Relaxed structures from a DFT study of Si on O's site in Pb2ZrTiO6 (R3m)

They can include metastable forms and reference structures, such as a clean host or a free molecule. Learned potentials proposed many of the starting structures, and made any amorphous part.

A periodic cell (O35Pb12SiTi6Zr6, charge -2), relaxed in r2SCAN:
60
Lattice="5.7339 -6.621 -4.7477 -2.867 8.2762 -4.7477 5.7339 6.621 4.7477" pbc="T T T"
O 4.226 2.324 -7.616
Pb 2.872 4.966 -7.11
Ti 2.946 1.643 -6.22
O 5.804 -1.624 -5.333
O 7.186 5.868 -5.26
O 4.355 0.937 -5.226
O 2.903 3.231 -5.246
O 4.514 5.639 -5.149
Si 1.373 6.06 -5.118
Pb 5.885 3.251 -4.883
Pb 0.287 3.551 -4.87
Zr 5.657 -0.049 -3.906
Zr 8.67 4.948 -3.914
Zr 3.122 4.964 -3.677
O 3.952 -0.685 -3.009
O 4.524 3.713 -2.939
O 7.187 3.996 -2.882
O -1.187 4.142 -2.941
O 1.453 8.833 -2.931
O 4.21 9.025 -2.876
O 7.093 -1.109 -2.794
O 8.564 6.662 -2.819
O 7.171 9.012 -2.784
O 5.992 1.567 -2.732
O 1.599 3.925 -2.722
O 0.167 1.636 -2.646
Pb 2.814 1.784 -2.623
Pb 0.117 6.63 -2.604
Pb 8.411 1.668 -2.492
O 3.084 6.55 -2.504
Pb 5.858 6.841 -2.463
Ti 2.531 -1.396 -1.747
Ti 8.599 -1.673 -1.478
Ti 0.003 3.274 -1.484
Ti 5.723 3.324 -1.492
Ti 2.889 8.275 -1.515
O 2.438 0.193 -0.754
O 5.622 4.994 -0.703
O 8.527 0.012 -0.592
O 2.766 9.991 -0.635
O 4.096 12.575 -0.647
O 4.349 2.393 -0.528
O 10.052 2.519 -0.53
O 7.234 2.609 -0.534
O 7.245 7.357 -0.503
O 4.359 7.641 -0.506
O 1.425 2.672 -0.366
O 1.525 7.471 -0.422
Pb 5.764 0.121 -0.175
Pb 8.439 4.968 -0.221
Pb 11.396 -0.044 -0.058
Pb 2.65 4.904 -0.064
Zr 2.816 1.64 0.844
Zr 5.581 6.735 0.834
Zr 8.596 1.72 0.884
O 6.984 5.473 1.583
O 8.566 3.42 1.859
O 4.142 5.759 1.875
O 3.002 3.303 1.974
Pb 5.611 3.375 2.228

A periodic cell (O35Pb12SiTi6Zr6), relaxed in r2SCAN:
60
Lattice="5.7339 -6.621 -4.7477 -2.867 8.2762 -4.7477 5.7339 6.621 4.7477" pbc="T T T"
O 4.239 2.409 -7.533
O 1.436 2.646 -7.361
Pb 2.539 4.884 -7.147
Ti 2.909 1.706 -6.211
O 5.903 -1.627 -5.26
O 4.215 5.934 -5.343
O 4.227 0.778 -5.165
O 3.041 3.258 -5.179
O 6.957 5.763 -5.13
Pb 2.528 7.978 -4.942
Pb 6.098 3.219 -4.841
Si 0.81 5.426 -4.571
Zr 3.308 4.902 -3.87
Zr 5.66 -0.066 -3.848
O 1.353 4.483 -3.269
O 1.643 -0.703 -2.975
O 7.399 -0.735 -2.919
O 7.198 4.211 -2.854
O 8.531 6.76 -2.898
O 1.411 8.934 -2.879
O 5.932 1.739 -2.817
O 0.193 1.742 -2.75
O 4.533 4.06 -2.651
O 3.041 6.666 -2.717
O 4.371 -0.923 -2.569
Pb 2.627 1.535 -2.57
Pb 8.444 1.462 -2.582
Pb 6.114 6.371 -2.586
O 4.257 9.158 -2.646
Pb -0.085 6.926 -2.376
Ti 2.697 -1.643 -1.614
Ti 2.885 8.148 -1.594
Ti 8.625 -1.702 -1.526
Ti -0.111 3.293 -1.504
Ti 5.732 3.17 -1.431
O 3.812 12.694 -0.834
O 2.659 0.144 -0.632
O 7.323 2.542 -0.578
O 1.599 2.732 -0.644
O 7.143 7.499 -0.563
Pb 5.653 9.509 -0.554
O 2.772 9.992 -0.563
O 8.671 0.017 -0.525
O 5.921 4.924 -0.469
O 1.402 7.554 -0.499
O 4.451 2.414 -0.407
O 10.155 2.536 -0.406
O 4.186 7.485 -0.348
Pb 8.419 4.805 -0.229
Pb 2.632 4.91 -0.166
Zr 8.54 1.578 0.822
Zr 2.766 1.686 0.818
Zr 5.67 6.577 0.839
Zr 3.05 11.57 0.806
O 8.494 3.471 1.772
O 2.933 3.433 1.9
O 4.425 10.735 1.989
O 4.412 5.723 2.118
Pb 5.618 3.194 2.162
Pb 5.657 6.488 4.466

A periodic cell (O35Pb12SiTi6Zr6, charge +2), relaxed in r2SCAN:
60
Lattice="5.7339 -6.621 -4.7477 -2.867 8.2762 -4.7477 5.7339 6.621 4.7477" pbc="T T T"
O 4.375 2.083 -7.496
Pb 3.441 4.571 -7.319
Ti 2.897 1.578 -6.203
O 5.748 -1.642 -5.327
O 2.982 3.278 -5.307
O 4.371 5.761 -5.3
O 7.184 5.856 -5.243
O 4.092 0.654 -5.083
Pb 2.917 -1.489 -4.955
Pb 5.82 3.172 -4.779
Pb 8.345 8.214 -4.746
Zr 5.853 -0.047 -3.886
Zr 2.995 4.94 -3.893
Zr 8.523 4.922 -3.814
O 1.302 4.167 -2.994
O 2.726 6.73 -2.933
O 1.591 9.175 -2.895
O 4.311 -1.014 -2.801
O 7.286 -0.955 -2.838
O 5.635 1.685 -2.834
O 7.005 3.989 -2.819
O 4.297 4.055 -2.764
O 4.282 9.034 -2.808
O 7.328 9.153 -2.85
O 8.337 6.642 -2.723
O 2.937 -3.123 -2.61
Pb 0.099 6.518 -2.551
Pb 3.056 1.764 -2.523
Pb 5.769 6.705 -2.469
Pb 8.729 1.721 -2.41
Si 4.308 -2.406 -1.869
Ti 8.633 -1.595 -1.472
Ti 0.025 3.309 -1.492
Ti 2.845 8.278 -1.525
Ti 2.255 -1.38 -1.424
Ti 5.767 3.321 -1.43
O 1.496 2.57 -0.596
O 1.329 7.524 -0.586
O 7.025 7.576 -0.569
O 2.88 0.095 -0.543
O 4.318 2.482 -0.516
O 10.068 2.507 -0.479
O 5.687 4.978 -0.54
O 4.178 7.422 -0.549
O 2.779 9.927 -0.537
O 8.653 0.028 -0.441
O 7.157 2.484 -0.442
O 4.227 12.505 -0.259
Pb 2.972 4.878 -0.088
Pb 5.792 0.14 -0.04
Pb 5.709 9.903 -0.008
Zr 5.648 6.681 0.84
Zr 2.811 1.597 0.868
Zr 8.616 1.731 0.946
O 7.258 5.853 1.721
O 3.173 3.439 1.891
O 5.633 8.43 1.884
O 4.228 5.858 1.989
O 4.288 10.69 1.973
Pb 5.472 3.194 2.246

A periodic cell (O35Pb12SiTi6Zr6, charge +4), relaxed in r2SCAN:
60
Lattice="5.7339 -6.621 -4.7477 -2.867 8.2762 -4.7477 5.7339 6.621 4.7477" pbc="T T T"
O 4.154 2.535 -7.57
O 3.032 -0.012 -7.331
O 0.353 4.78 -7.201
Ti 2.91 1.63 -6.338
Si 1.259 4.647 -5.858
O 2.426 3.555 -5.511
O 5.543 -1.587 -5.32
O 4.263 5.86 -5.264
O 7.139 5.845 -5.232
O 4.191 1.129 -5.061
Pb 5.885 3.268 -4.818
Zr 5.671 0.045 -3.867
Zr 8.597 5.06 -3.887
Zr 3.038 5.009 -3.771
Pb 6.222 -3.125 -2.968
O 7.188 8.786 -2.964
O 7.224 -0.927 -2.918
O 4.368 3.911 -2.87
O 5.912 1.72 -2.758
O 7.115 4.14 -2.778
O 1.393 4.204 -2.754
O 2.815 6.722 -2.815
O 4.259 9.008 -2.827
O 1.534 9.098 -2.786
O 4.193 -0.861 -2.746
Pb 8.46 1.705 -2.508
Pb 2.96 1.836 -2.507
Pb 0.161 6.455 -2.536
Pb 5.809 6.803 -2.472
Ti 2.697 -1.428 -1.595
Ti 8.617 -1.625 -1.483
Ti 0.02 3.334 -1.54
Ti 2.785 8.295 -1.543
Ti 5.787 3.353 -1.445
O 8.462 0.048 -0.602
O 1.394 7.461 -0.557
O 2.758 0.039 -0.527
O 4.325 2.457 -0.535
O 10.107 2.461 -0.458
O 5.617 4.971 -0.526
O 7.149 7.439 -0.538
O 2.866 9.923 -0.485
O 4.315 12.452 -0.527
O 1.39 2.583 -0.43
O 7.201 2.594 -0.415
Pb 8.667 5.091 -0.383
O 4.273 7.514 -0.442
Pb 0.012 0.244 -0.162
Pb 5.891 0.041 -0.134
Pb 2.979 5.067 -0.092
Pb 5.25 9.617 0.041
Zr 8.627 1.616 0.829
Zr 2.946 1.633 0.868
Zr 5.752 6.607 0.858
O 7.215 5.532 1.828
O 2.856 3.394 1.935
O 4.251 5.707 1.937
O 4.331 10.633 1.908
O 5.794 8.352 1.959
Pb 5.662 3.389 2.282

A periodic cell (O35Pb12SiTi6Zr6, charge -1, atomic moments summing to 0.6 μB), relaxed in r2SCAN:
60
Lattice="5.7339 -6.621 -4.7477 -2.867 8.2762 -4.7477 5.7339 6.621 4.7477" pbc="T T T"
O 4.192 2.393 -7.61
Ti 2.931 1.669 -6.228
O 5.781 -1.617 -5.335
O 4.38 0.901 -5.302
O 7.179 5.867 -5.251
O 2.886 3.222 -5.212
O 4.525 5.589 -5.183
Si 1.41 6.041 -5.235
Pb 5.883 3.288 -4.886
Pb 0.247 3.557 -4.834
Zr 5.649 -0.036 -3.882
Zr 8.658 4.957 -3.9
Zr 3.124 4.936 -3.689
O 3.916 -0.655 -3.044
O 4.519 3.716 -2.921
O 7.176 4.003 -2.864
O -1.207 4.142 -2.922
O 1.449 8.857 -2.904
O 4.193 9.059 -2.882
O 7.085 -1.118 -2.804
O 8.585 6.669 -2.814
O 7.16 8.99 -2.773
O 5.998 1.557 -2.709
O 0.148 1.651 -2.665
O 1.574 3.961 -2.715
Pb 2.816 1.793 -2.596
O 3.027 6.595 -2.63
Pb 8.428 1.696 -2.453
Pb 0.095 6.596 -2.497
Pb 5.835 6.856 -2.475
Pb 5.926 -3.3 -2.409
Ti 2.468 -1.4 -1.733
Ti 8.625 -1.659 -1.469
Ti 0.004 3.272 -1.471
Ti 5.739 3.344 -1.478
Ti 2.873 8.289 -1.522
O 2.456 0.168 -0.715
O 5.601 4.995 -0.689
O 8.483 0.003 -0.57
O 2.761 9.978 -0.619
O 4.075 12.574 -0.637
O 4.368 2.382 -0.516
O 10.067 2.508 -0.492
O 7.23 2.595 -0.496
O 7.253 7.341 -0.501
O 1.512 7.43 -0.464
O 4.347 7.594 -0.55
O 1.429 2.666 -0.376
Pb 5.84 0.165 -0.177
Pb 8.463 5.1 -0.246
Pb 2.668 4.921 -0.069
Pb 11.386 -0.007 -0.036
Zr 2.852 1.621 0.839
Zr 5.569 6.734 0.829
Zr 8.613 1.781 0.93
O 6.979 5.47 1.565
O 4.13 5.77 1.888
O 2.973 3.308 1.961
O 8.578 3.406 2.003
Pb 5.612 3.347 2.221

A periodic cell (O35Pb12SiTi6Zr6, charge +1, atomic moments summing to 0.6 μB), relaxed in r2SCAN:
60
Lattice="5.7339 -6.621 -4.7477 -2.867 8.2762 -4.7477 5.7339 6.621 4.7477" pbc="T T T"
O 4.202 2.453 -7.591
Ti 2.934 1.69 -6.263
Si 1.049 5.365 -5.777
O 5.708 -1.622 -5.328
O 4.337 0.762 -5.346
O 3.006 3.153 -5.161
O 4.321 5.818 -5.235
O 7.104 5.793 -5.221
Pb 2.858 -1.392 -5.094
Pb 5.866 3.313 -4.803
Zr 5.711 0.005 -3.862
Zr 2.974 4.917 -3.859
Zr 8.674 4.999 -3.936
O 3.988 -0.686 -2.941
O 4.435 4.006 -2.871
O 2.788 6.664 -2.894
O 1.503 8.976 -2.859
O 4.241 8.977 -2.872
O 7.163 -0.993 -2.838
O 5.76 1.72 -2.823
O 1.458 3.97 -2.76
O 7.187 4.016 -2.823
O 8.613 6.644 -2.793
O 7.194 8.957 -2.786
Pb 6.171 -3.315 -2.645
Pb 3.047 1.899 -2.584
O 3.099 -3.361 -2.456
Pb 5.825 6.746 -2.506
Pb 8.606 1.843 -2.404
Pb 0.066 6.618 -2.446
Ti 2.516 -1.175 -1.726
Ti 5.789 3.364 -1.467
Ti 2.855 8.291 -1.52
Ti 8.619 -1.603 -1.448
Ti 0.051 3.304 -1.431
O 5.639 4.992 -0.655
O 2.573 0.25 -0.616
O 4.239 7.372 -0.561
O 2.857 9.903 -0.564
O 4.114 12.634 -0.634
O 8.557 0.027 -0.512
O 4.312 2.508 -0.528
O 10.02 2.509 -0.476
O 7.228 7.344 -0.504
O 1.438 7.417 -0.541
O 7.177 2.54 -0.43
O 1.375 2.662 -0.313
Pb 2.831 5.039 -0.111
Pb 5.877 0.006 -0.045
Pb 11.435 0.062 -0.028
Pb 5.783 9.742 0.102
Zr 5.643 6.65 0.831
Zr 2.946 1.673 0.861
Zr 8.633 1.719 0.933
O 7.036 5.371 1.56
O 4.202 5.661 1.904
O 4.42 10.643 1.852
O 2.851 3.346 2.012
O 5.794 8.22 2.104
Pb 5.631 3.438 2.251

A periodic cell (O35Pb12SiTi6Zr6, charge +3, atomic moments summing to 0.8 μB), relaxed in r2SCAN:
60
Lattice="5.7339 -6.621 -4.7477 -2.867 8.2762 -4.7477 5.7339 6.621 4.7477" pbc="T T T"
O 4.26 2.413 -7.557
Ti 2.833 1.633 -6.175
O 5.683 -1.603 -5.354
O 2.918 3.302 -5.276
O 4.319 5.871 -5.253
O 7.103 5.762 -5.231
O 4.072 0.729 -5.055
Pb 3.034 -1.492 -5.038
Pb 5.829 3.217 -4.818
Pb 8.4 8.292 -4.716
Zr 5.888 -0.037 -3.882
Zr 2.986 4.939 -3.905
Zr 8.52 4.958 -3.809
O 1.275 4.194 -2.932
O 2.727 6.706 -2.89
O 1.612 9.128 -2.882
O 7.276 9.117 -2.859
O 4.43 -1.097 -2.758
O 7.349 -0.89 -2.844
O 5.608 1.662 -2.801
O 7.045 3.947 -2.811
O 4.323 4.032 -2.812
O 4.305 8.995 -2.801
Pb 6.362 -3.698 -2.721
Pb 3.142 1.75 -2.654
O 8.438 6.682 -2.722
O 3.039 -3.175 -2.501
Pb 0.181 6.461 -2.522
Pb 5.738 6.752 -2.47
Pb 8.687 1.797 -2.416
Si 4.338 -2.386 -1.729
Ti 2.202 -1.431 -1.518
Ti 0.029 3.289 -1.489
Ti 2.855 8.283 -1.498
Ti 8.61 -1.576 -1.447
Ti 5.781 3.356 -1.441
O 2.821 0.04 -0.61
O 5.661 4.995 -0.572
O 1.334 7.514 -0.589
O 7.006 7.617 -0.567
O 8.656 0.037 -0.453
O 4.282 2.539 -0.516
O 10.032 2.546 -0.461
O 4.196 7.426 -0.506
O 2.781 9.911 -0.526
O 7.136 2.49 -0.421
O 1.382 2.571 -0.422
O 4.141 12.46 -0.367
Pb 2.996 4.859 -0.106
Pb 5.943 0.064 -0.048
Pb 5.684 9.885 0
Zr 2.964 1.518 0.756
Zr 8.61 1.768 0.949
Zr 5.65 6.657 0.853
O 7.321 5.819 1.613
O 2.921 3.313 1.929
O 5.646 8.388 1.949
O 4.3 5.659 1.97
O 4.263 10.661 1.962
Pb 5.411 3.222 2.294

A periodic cell (O35Pb12SiTi6Zr6, charge -2), relaxed in r2SCAN:
60
Lattice="5.7339 -6.621 -4.7477 -2.867 8.2762 -4.7477 5.7339 6.621 4.7477" pbc="T T T"
O 4.202 2.483 -7.697
Ti 2.749 1.662 -6.304
Ti 5.973 6.483 -5.968
O 5.665 -1.574 -5.475
O 4.399 1.011 -5.527
O 1.647 5.938 -5.407
O 3.015 3.323 -5.286
O 4.474 -4.164 -5.134
Pb 5.556 3.271 -5.072
O -1.094 5.641 -5.097
O 4.765 5.623 -4.803
Zr 5.427 0.072 -4.075
Zr 2.838 5.008 -3.941
Zr 8.582 4.869 -3.828
O 3.954 -0.746 -3.007
O 5.693 1.817 -2.97
O 1.37 4.06 -2.95
Pb 8.185 1.464 -2.757
O 7.028 4.167 -2.814
O 3.003 6.651 -2.759
O 8.742 6.666 -2.817
O 1.444 8.92 -2.795
O 4.28 8.993 -2.822
Pb 5.512 -3.368 -2.669
O 0.176 1.649 -2.689
O 4.23 4.013 -2.685
Pb -0.194 6.716 -2.726
O 7.182 9.004 -2.713
Si 7.073 -1.051 -2.567
Pb 5.485 6.744 -2.56
Pb 2.671 1.877 -2.533
Ti 5.618 3.368 -1.603
Ti 2.778 8.306 -1.589
Ti 2.833 -1.628 -1.549
Ti -0.086 3.319 -1.539
O 7.189 2.309 -0.635
O 2.937 9.925 -0.568
O 1.962 12.507 -0.595
O 2.857 -0.026 -0.538
O 4.416 2.38 -0.479
O 1.546 2.703 -0.497
O 1.504 7.454 -0.493
O 4.341 7.496 -0.459
Pb 5.596 0.107 -0.37
O 5.836 4.872 -0.441
O 7.365 7.354 -0.365
O 8.922 -0.168 -0.235
Pb 2.568 5.119 -0.229
Pb 5.556 9.978 -0.184
Pb 8.3 4.982 -0.144
Zr 8.535 1.641 0.786
Zr 2.872 1.721 0.858
Zr 5.625 6.622 0.893
O 8.684 3.349 1.906
O 4.408 10.566 1.869
O 7.105 5.536 1.994
O 4.308 5.673 1.999
Pb 5.674 3.397 2.144
O 3.162 3.162 2.241
Pb 5.686 6.652 4.581

A periodic cell (O35Pb12SiTi6Zr6), relaxed in r2SCAN:
60
Lattice="5.7339 -6.621 -4.7477 -2.867 8.2762 -4.7477 5.7339 6.621 4.7477" pbc="T T T"
O 4.334 2.393 -7.57
Ti 2.756 1.7 -6.268
Ti 6.035 6.633 -5.842
O 5.781 -1.654 -5.446
O 4.21 0.686 -5.376
O 7.263 5.248 -5.375
O 1.498 5.84 -5.339
O 2.973 3.255 -5.239
Pb 5.625 3.42 -4.877
O 4.641 5.665 -4.894
Zr 5.59 -0.003 -4.056
Zr 2.833 5.019 -4.01
Zr 8.605 4.938 -3.849
Si 7.442 -1.473 -2.91
O 4.134 -0.931 -2.914
O 1.487 3.989 -2.863
O 8.599 6.69 -2.882
O 5.887 1.503 -2.752
O 4.375 3.908 -2.802
O 7.15 3.927 -2.798
O 2.883 6.637 -2.769
O 4.323 8.92 -2.78
O 1.555 9.225 -2.823
Pb 5.35 -3.217 -2.653
Pb 8.324 1.632 -2.662
Pb -0.208 6.817 -2.652
O 7.252 9.061 -2.749
Pb 2.721 1.893 -2.584
Pb 5.53 6.817 -2.513
Ti -0.083 3.323 -1.551
Ti 2.777 8.371 -1.577
Ti 2.825 -1.54 -1.528
Ti 5.693 3.344 -1.528
Pb 2.702 5.243 -0.703
O 1.423 2.412 -0.588
O 1.371 7.51 -0.643
O 7.143 2.286 -0.529
O 4.366 2.351 -0.537
O 10.102 2.501 -0.455
O 4.208 7.262 -0.471
O 7.184 7.394 -0.477
O 4.304 12.433 -0.526
O 2.899 -0.019 -0.448
O 5.805 4.828 -0.429
O 3.121 9.756 -0.405
Pb 5.603 0.242 -0.29
O 8.883 -0.096 -0.192
Pb 8.409 5.172 -0.163
Pb 0.061 0.203 -0.088
Pb 5.608 9.92 -0.11
Zr 2.844 1.816 0.849
Zr 8.559 1.715 0.863
Zr 5.613 6.606 0.917
O 2.604 3.647 1.789
O 7.245 5.737 1.901
O 5.741 8.364 1.866
O 4.459 10.715 1.856
O 8.529 3.372 1.982
Pb 5.864 3.496 2.232
O 4.517 5.618 2.293

A periodic cell (O35Pb12SiTi6Zr6, charge +2), relaxed in r2SCAN:
60
Lattice="5.7339 -6.621 -4.7477 -2.867 8.2762 -4.7477 5.7339 6.621 4.7477" pbc="T T T"
O 4.272 2.397 -7.602
Ti 2.855 1.659 -6.249
Ti 5.803 6.62 -5.704
O 2.854 3.332 -5.352
O 5.713 -1.683 -5.285
O 7.328 5.606 -5.318
O 1.456 5.808 -5.337
O 4.253 0.854 -5.239
O 4.363 5.815 -4.978
Pb 5.787 3.304 -4.768
Zr 5.68 0.023 -4
Zr 2.802 4.902 -3.99
Zr 8.653 5.021 -3.814
Si 8.121 -1.379 -3.178
O 4.224 -0.837 -2.857
O 4.32 3.907 -2.911
O 1.326 3.974 -2.869
O 2.637 6.699 -2.879
O 5.825 1.665 -2.819
O 7.088 4.087 -2.842
O 8.484 6.746 -2.79
O 4.192 9.033 -2.806
O 1.482 9.161 -2.846
O 7.294 9.186 -2.815
Pb 5.454 -3.408 -2.56
Pb 0.063 6.898 -2.613
Pb 2.931 1.701 -2.502
Pb 8.706 1.845 -2.459
Pb 5.861 6.637 -2.398
Ti 2.849 -1.614 -1.47
Ti 5.761 3.261 -1.522
Ti -0.014 3.355 -1.493
Ti 2.848 8.349 -1.505
Pb 2.978 5.156 -0.98
O 1.372 2.379 -0.568
O 4.297 2.446 -0.575
O 5.656 4.953 -0.602
O 4.18 7.314 -0.582
O 1.338 7.534 -0.623
O 2.917 -0.016 -0.475
O 7.151 2.521 -0.482
O 10.037 2.499 -0.485
O 7.103 7.488 -0.51
O 2.957 9.883 -0.473
O 4.371 12.383 -0.488
O 8.701 0.049 -0.359
Pb 5.631 0.023 -0.079
Pb 0.039 0.204 -0.074
Pb 8.592 4.961 -0.019
Pb 5.669 9.857 -0.027
Zr 2.845 1.788 0.84
Zr 8.533 1.673 0.915
Zr 5.675 6.569 0.879
O 8.663 3.442 1.918
O 2.694 3.583 1.854
O 4.006 5.749 1.901
O 7.149 5.683 1.941
O 5.564 8.291 1.885
O 4.335 10.621 1.949
Pb 5.802 3.311 2.347

A periodic cell (O35Pb12SiTi6Zr6, charge +4), relaxed in r2SCAN:
60
Lattice="5.7339 -6.621 -4.7477 -2.867 8.2762 -4.7477 5.7339 6.621 4.7477" pbc="T T T"
O 4.163 2.469 -7.597
Pb 2.406 4.6 -7.178
Ti 2.874 1.6 -6.273
O 4.254 0.711 -5.341
O 2.762 3.255 -5.254
O 1.395 5.72 -5.296
O 7.156 5.713 -5.282
O 4.369 5.789 -5.281
O 6.097 -1.956 -4.878
Pb 0.103 3.313 -4.814
Pb 5.939 3.486 -4.84
Zr 2.945 5.006 -4.012
Zr 5.583 0.236 -3.938
Zr 8.735 4.992 -3.805
Si 7.049 -1.985 -3.539
O 4.196 -0.807 -2.806
O 5.786 1.796 -2.8
O 1.389 4.028 -2.793
O 7.032 4.214 -2.832
O 2.755 6.675 -2.821
O 8.459 6.756 -2.85
O 4.091 9.138 -2.829
O 7.162 9.11 -2.752
O 4.264 4.08 -2.743
O 1.381 9.059 -2.735
Pb 0.208 6.835 -2.621
Pb 8.776 1.693 -2.535
Pb 2.901 1.909 -2.547
Pb 5.972 6.613 -2.508
Ti 0.038 3.209 -1.554
Ti 2.899 -1.582 -1.502
Ti 5.793 3.306 -1.489
Ti 2.869 8.372 -1.465
Ti 8.751 -1.613 -1.387
Pb 3.222 5.252 -0.8
O 1.422 2.233 -0.645
O 8.451 -0.015 -0.52
O 4.331 2.425 -0.528
O 10.095 2.387 -0.493
O 7.174 2.577 -0.493
O 5.647 4.978 -0.52
O 1.397 7.411 -0.517
O 4.227 7.422 -0.533
O 7.163 7.398 -0.513
O 4.311 12.352 -0.532
O 2.874 -0.121 -0.363
O 2.801 9.89 -0.39
Pb 5.729 0.028 -0.085
Pb 0.118 0.102 -0.116
Pb 8.578 4.968 -0.033
Zr 8.532 1.615 0.827
Zr 2.881 1.661 0.804
Zr 5.719 6.593 0.887
O 2.49 3.6 1.649
O 8.626 3.374 1.902
O 5.617 8.379 1.873
O 7.175 5.659 1.952
O 4.114 5.84 1.987
O 4.38 10.771 2.129
Pb 5.963 3.379 2.283

A periodic cell (O35Pb12SiTi6Zr6, charge -1, atomic moments summing to 0.6 μB), relaxed in r2SCAN:
60
Lattice="5.7339 -6.621 -4.7477 -2.867 8.2762 -4.7477 5.7339 6.621 4.7477" pbc="T T T"
O 4.229 2.444 -7.68
Ti 2.728 1.651 -6.297
Ti 5.976 6.493 -5.886
O 5.717 -1.566 -5.502
O 4.366 0.988 -5.489
O 1.647 5.929 -5.389
O 3.025 3.323 -5.289
O 4.476 -4.141 -5.107
Pb 5.535 3.272 -5.073
O -1.093 5.68 -5.055
O 4.729 5.643 -4.787
Zr 5.43 0.075 -4.086
Zr 2.821 4.993 -3.967
Zr 8.573 4.875 -3.811
O 4.058 -0.822 -2.97
O 5.7 1.762 -2.905
O 1.386 4.043 -2.92
O 1.506 8.905 -2.89
O 4.263 8.957 -2.855
O 7.017 4.149 -2.813
O 8.709 6.66 -2.791
Pb -0.215 6.755 -2.759
Pb 5.494 -3.377 -2.671
Si 7.217 -1.111 -2.693
Pb 8.183 1.484 -2.748
O 0.159 1.639 -2.671
O 4.22 3.989 -2.662
O 2.976 6.59 -2.688
O 7.19 9.029 -2.703
Pb 2.63 1.807 -2.559
Pb 5.487 6.749 -2.532
O 0.304 11.397 -2.452
Ti -0.104 3.313 -1.557
Ti 5.614 3.358 -1.605
Ti 2.783 8.315 -1.574
Ti 2.833 -1.632 -1.526
O 7.197 2.318 -0.612
O 2.946 9.943 -0.592
O 1.961 12.511 -0.586
O 2.887 -0.009 -0.545
O 1.558 2.693 -0.505
Pb 2.509 5.096 -0.518
O 1.482 7.507 -0.494
O 4.331 7.515 -0.458
O 4.447 2.374 -0.427
O 5.81 4.884 -0.439
O 7.331 7.372 -0.36
Pb 5.576 0.187 -0.278
O 8.921 -0.159 -0.211
Pb 5.534 9.979 -0.208
Pb 8.27 5.003 -0.124
Zr 8.537 1.662 0.803
Zr 2.853 1.746 0.86
Zr 5.58 6.605 0.91
O 4.395 10.55 1.869
O 8.657 3.335 1.961
O 7.138 5.583 1.989
O 4.253 5.678 2.023
Pb 5.627 3.384 2.132
Pb 5.69 6.666 4.583

A periodic cell (O35Pb12SiTi6Zr6, charge +1, atomic moments summing to 0.6 μB), relaxed in r2SCAN:
60
Lattice="5.7339 -6.621 -4.7477 -2.867 8.2762 -4.7477 5.7339 6.621 4.7477" pbc="T T T"
O 4.383 2.413 -7.535
O 1.606 2.598 -7.494
Ti 2.736 1.695 -6.271
Ti 6.034 6.616 -5.771
O 4.216 0.711 -5.381
O 7.275 5.23 -5.378
O 1.485 5.788 -5.358
O 5.688 -1.732 -5.321
O 2.985 3.221 -5.164
O 4.589 5.646 -4.993
Pb 5.595 3.39 -4.905
O 6.019 8.117 -4.791
Zr 5.56 0.024 -4.076
Zr 2.811 5.01 -4.036
Zr 8.614 4.98 -3.845
Si 7.556 -1.487 -2.937
O 8.597 6.733 -2.891
O 4.244 -0.852 -2.788
O 5.905 1.565 -2.797
O 4.42 4.018 -2.78
O 1.489 4.055 -2.785
O 2.952 6.664 -2.805
O 1.572 9.237 -2.791
Pb 5.327 -3.259 -2.687
Pb 8.361 1.805 -2.675
Pb 2.595 1.855 -2.671
O 7.209 3.961 -2.729
Pb -0.208 6.891 -2.689
O 4.38 8.997 -2.615
Pb 5.469 6.755 -2.5
Ti 2.769 8.374 -1.587
Ti 2.817 -1.556 -1.536
Ti -0.097 3.334 -1.547
Ti 5.676 3.346 -1.539
Pb 2.672 5.234 -0.802
O 1.374 7.392 -0.68
O 1.42 2.382 -0.585
O 4.34 12.334 -0.56
Pb 5.508 0.211 -0.45
O 4.384 2.34 -0.543
O 7.149 2.295 -0.524
O 10.101 2.399 -0.497
O 4.213 7.238 -0.455
O 7.178 7.405 -0.497
O 2.941 -0.071 -0.399
O 5.834 4.815 -0.382
O 3.045 9.679 -0.298
Pb 8.368 5.115 -0.187
Pb 5.524 9.908 -0.18
Pb 0.007 0.273 -0.118
Zr 2.843 1.808 0.818
Zr 8.507 1.691 0.853
Zr 5.586 6.593 0.916
O 2.644 3.636 1.758
O 5.819 8.361 1.848
O 8.651 3.432 1.88
O 7.281 5.76 1.917
O 4.419 10.668 1.883
Pb 5.799 3.493 2.198
O 4.49 5.637 2.322

A periodic cell (O35Pb12SiTi6Zr6, charge +3, atomic moments summing to 0.8 μB), relaxed in r2SCAN:
60
Lattice="5.7339 -6.621 -4.7477 -2.867 8.2762 -4.7477 5.7339 6.621 4.7477" pbc="T T T"
O 4.249 2.416 -7.598
Ti 2.87 1.661 -6.266
Ti 5.819 6.588 -5.762
O 4.258 0.84 -5.262
O 2.825 3.304 -5.332
O 7.31 5.62 -5.302
O 1.435 5.83 -5.327
O 5.693 -1.694 -5.23
O 4.358 5.797 -5.061
Pb 5.834 3.299 -4.765
Zr 2.785 4.922 -4.059
Zr 5.648 0.042 -3.992
Zr 8.676 5.014 -3.814
O 4.211 -0.845 -2.844
O 5.752 1.707 -2.814
O 1.365 4 -2.819
O 4.249 3.992 -2.827
O 7.074 4.099 -2.839
O 2.704 6.62 -2.795
O 8.482 6.736 -2.796
O 1.452 9.071 -2.848
O 4.154 9.065 -2.822
O 7.265 9.145 -2.804
Pb 5.428 -3.408 -2.607
Pb 0.107 6.888 -2.586
Pb 2.907 1.731 -2.504
Pb 8.789 1.83 -2.48
Pb 5.933 6.646 -2.44
Ti 2.841 -1.588 -1.477
Ti 5.801 3.234 -1.513
Ti 0.013 3.381 -1.478
Ti 2.869 8.325 -1.473
Pb 3.175 5.079 -1.065
O 1.383 2.381 -0.557
O 5.628 4.957 -0.602
O 4.222 7.352 -0.575
O 1.348 7.553 -0.564
O 2.871 -0.006 -0.476
O 4.304 2.446 -0.546
O 7.148 2.514 -0.475
O 10.054 2.474 -0.474
O 7.117 7.455 -0.504
O 2.947 9.88 -0.461
O 4.365 12.367 -0.497
O 8.657 0.009 -0.391
Pb 0.072 0.2 -0.097
Pb 5.646 0.056 -0.048
Pb 8.609 4.947 -0.035
Pb 5.679 9.852 -0.034
Zr 2.851 1.771 0.846
Zr 8.553 1.644 0.901
Zr 5.71 6.582 0.856
Si 2.377 5.23 1.444
O 2.651 3.615 1.836
O 3.929 5.791 1.841
O 8.639 3.419 1.915
O 7.135 5.659 1.949
O 5.575 8.29 1.894
O 4.352 10.627 1.97
Pb 5.899 3.295 2.337
